Relaxed structures: Ba3Ta2O3S4

In Ba3Ta2O3S4, every Ba atom was replaced by Ca or Sr. Each began in the structure of Ba3Ta2O3S4, and the atoms and the lattice relaxed within its symmetry.

Ba3Ta2O3S4 (P63), relaxed in BEEF-vdW (VASP):
{"group": "P6_3", "cell": {"a": 10.686, "c": 5.818}, "sites": [["Ba", "6c", 0.0622, 0.3723, 0.018], ["O", "6c", 0.1464, 0.6018, 0.7281], ["S", "2b", "1/3", "2/3", 0.2253], ["S", "6c", 0.0355, 0.2148, 0.5245], ["Ta", "2a", 0, 0, 0.2758], ["Ta", "2b", "1/3", "2/3", 0.6243]]}

Ba3Ta2O3S4 (P63), relaxed in LDA (SIESTA):
{"group": "P6_3", "cell": {"a": 10.324, "c": 5.671}, "sites": [["Ba", "6c", 0.0664, 0.376, 0.0101], ["O", "6c", 0.1479, 0.6175, 0.7428], ["S", "2b", "1/3", "2/3", 0.2277], ["S", "6c", 0.0376, 0.2192, 0.5172], ["Ta", "2a", 0, 0, 0.2684], ["Ta", "2b", "1/3", "2/3", 0.6307]]}

Ca3Ta2O3S4 (P63), relaxed in BEEF-vdW (VASP):
{"group": "P6_3", "cell": {"a": 9.753, "c": 5.615}, "sites": [["Ca", "6c", 0.0566, 0.3744, 0.0223], ["O", "6c", 0.1256, 0.5803, 0.7291], ["S", "2b", "1/3", "2/3", 0.2095], ["S", "6c", 0.0381, 0.2363, 0.5247], ["Ta", "2a", 0, 0, 0.2759], ["Ta", "2b", "1/3", "2/3", 0.6234]]}

Ca3Ta2O3S4 (P63), relaxed in HSE06 (our DFT code):
{"group": "P6_3", "cell": {"a": 9.679, "c": 5.538}, "sites": [["Ca", "6c", 0.0557, 0.3749, 0.0227], ["O", "6c", 0.1262, 0.5798, 0.7287], ["S", "2b", "1/3", "2/3", 0.2069], ["S", "6c", 0.0382, 0.2367, 0.5249], ["Ta", "2a", 0, 0, 0.276], ["Ta", "2b", "1/3", "2/3", 0.6256]]}

Sr3Ta2O3S4 (P63), relaxed in PBEsol (our DFT code):
{"group": "P6_3", "cell": {"a": 9.98, "c": 5.602}, "sites": [["O", "6c", 0.1337, 0.5903, 0.7305], ["S", "2b", "1/3", "2/3", 0.2116], ["S", "6c", 0.0384, 0.2291, 0.5247], ["Sr", "6c", 0.0612, 0.3742, 0.0201], ["Ta", "2a", 0, 0, 0.2755], ["Ta", "2b", "1/3", "2/3", 0.6244]]}

Sr3Ta2O3S4 (P63), relaxed in BEEF-vdW (VASP):
{"group": "P6_3", "cell": {"a": 10.201, "c": 5.716}, "sites": [["O", "6c", 0.1357, 0.5891, 0.7267], ["S", "2b", "1/3", "2/3", 0.2156], ["S", "6c", 0.0369, 0.2262, 0.5265], ["Sr", "6c", 0.0602, 0.3731, 0.0207], ["Ta", "2a", 0, 0, 0.2774], ["Ta", "2b", "1/3", "2/3", 0.6223]]}

Sr3Ta2O3S4 (P63), relaxed in HSE06 (our DFT code):
{"group": "P6_3", "cell": {"a": 10.122, "c": 5.631}, "sites": [["O", "6c", 0.136, 0.5876, 0.7252], ["S", "2b", "1/3", "2/3", 0.2118], ["S", "6c", 0.0361, 0.226, 0.5281], ["Sr", "6c", 0.0582, 0.3733, 0.021], ["Ta", "2a", 0, 0, 0.279], ["Ta", "2b", "1/3", "2/3", 0.6237]]}

Sr3Ta2O3S4 (P63), relaxed in LDA (SIESTA):
{"group": "P6_3", "cell": {"a": 9.86, "c": 5.569}, "sites": [["O", "6c", 0.1341, 0.5962, 0.7355], ["S", "2b", "1/3", "2/3", 0.2134], ["S", "6c", 0.0397, 0.2314, 0.5233], ["Sr", "6c", 0.0637, 0.3757, 0.0163], ["Ta", "2a", 0, 0, 0.2739], ["Ta", "2b", "1/3", "2/3", 0.6247]]}

Sr3Ta2O3S4 (P63), held on the lattice of Ba3Ta2O3S4, relaxed in r2SCAN (our DFT code):
{"group": "P6_3", "cell": {"a": 10.578, "c": 5.779}, "sites": [["O", "6c", 0.1414, 0.5854, 0.7219], ["S", "2b", "1/3", "2/3", 0.2208], ["S", "6c", 0.0311, 0.2161, 0.5278], ["Sr", "6c", 0.0509, 0.3707, 0.0207], ["Ta", "2a", 0, 0, 0.279], ["Ta", "2b", "1/3", "2/3", 0.6261]]}

Sr3Ta2O3S4 (P63), held on the lattice of Ba3Ta2O3S4, relaxed in PBEsol (our DFT code):
{"group": "P6_3", "cell": {"a": 10.448, "c": 5.702}, "sites": [["O", "6c", 0.1388, 0.5845, 0.7221], ["S", "2b", "1/3", "2/3", 0.2156], ["S", "6c", 0.0319, 0.2176, 0.5287], ["Sr", "6c", 0.052, 0.3705, 0.0214], ["Ta", "2a", 0, 0, 0.2796], ["Ta", "2b", "1/3", "2/3", 0.6253]]}

Sr3Ta2O3S4 (P63), held on the lattice of Ba3Ta2O3S4, relaxed in BEEF-vdW (VASP):
{"group": "P6_3", "cell": {"a": 10.686, "c": 5.818}, "sites": [["O", "6c", 0.1412, 0.5849, 0.7207], ["S", "2b", "1/3", "2/3", 0.2218], ["S", "6c", 0.0302, 0.2149, 0.5281], ["Sr", "6c", 0.0508, 0.3692, 0.0216], ["Ta", "2a", 0, 0, 0.2792], ["Ta", "2b", "1/3", "2/3", 0.6248]]}

Sr3Ta2O3S4 (P63), held on the lattice of Ba3Ta2O3S4, relaxed in HSE06 (our DFT code):
{"group": "P6_3", "cell": {"a": 10.608, "c": 5.743}, "sites": [["O", "6c", 0.1418, 0.5842, 0.7204], ["S", "2b", "1/3", "2/3", 0.2194], ["S", "6c", 0.0302, 0.2146, 0.5281], ["Sr", "6c", 0.0495, 0.3696, 0.022], ["Ta", "2a", 0, 0, 0.2792], ["Ta", "2b", "1/3", "2/3", 0.6268]]}
